La8AgCu2 (C2/m)

The starting structure is a calculated one from the Alexandria database (agm003529292).

Our DFT code relaxed the cell in r2SCAN, with our DFT code's soft PAW datasets, plane waves to 500 eV, Gaussian smearing of 0.1 eV. That geometry also served for the hybrid HSE06 (our DFT code). A copy was also relaxed with PBEsol (our DFT code).

Computing times, on virtual CPUs of a shared AMD EPYC server
Method | k-points | One run
r2SCAN (our DFT code) | 6×5×6 | 1.8 min on 4 CPUs
r2SCAN (VASP) | 6×5×6 | not given
PBEsol (our DFT code) | 6×5×6 | 2.1 min on 1 CPU
HSE06 (our DFT code) | 6×5×6 | 3 min on 12 CPUs
One run is the wall time to compute the 11-atom cell from scratch, at fixed geometry with those k-points, plus any analysis of its bands, orbitals and charges, which differs between methods.

HSE06 tends to make a metal's bands too wide and its moments too large, so a GGA is often nearer to measurement. The density of states is a broadened average over interpolated bands, and can be 20% or more from the value at the Fermi level itself.

The crystal is monoclinic (C2/m). Its primitive cell in extended XYZ format, in Å:
11
Lattice="0 5.2776 0 -2.2292 0 6.7748 9.4402 -2.6388 0.0064" pbc="T T T"
Cu 5.533 0 1.782
Cu 1.678 2.639 4.999
Ag 0 0 0
La 0.629 0 3.205
La 6.582 2.639 3.576
La 3.312 0 0.023
La 3.899 2.639 6.759
La 4.299 0 4.419
La 2.912 2.639 2.362
La 8.398 0 1.504
La -1.187 2.639 5.277

Formation energy (eV/atom): r2SCAN gives −0.107, PBEsol gives −0.069
Volume per atom (Å³): r2SCAN gives 30.69, PBEsol gives 28.56
Bulk modulus (GPa): PBEsol gives 37
Density of states within 0.4 eV of E_F (states/eV per atom): r2SCAN gives 1.01, HSE06 gives 0.83, PBEsol gives 1.11
Shear modulus (GPa): PBEsol gives 15
Debye temperature from elasticity (K): PBEsol gives 157

It has no band gap in r2SCAN, and the states at the Fermi level are mainly La d. It has none in HSE06 either. The machine-learned potential PET-MAD-S 1.6 disagrees on the Debye temperature from elasticity, giving 108 K.

At 0 K, PBEsol finds no imaginary vibration at the zone centre, though the machine-learned potential PET-MAD-S 1.6 finds a vibration that is very soft or unstable.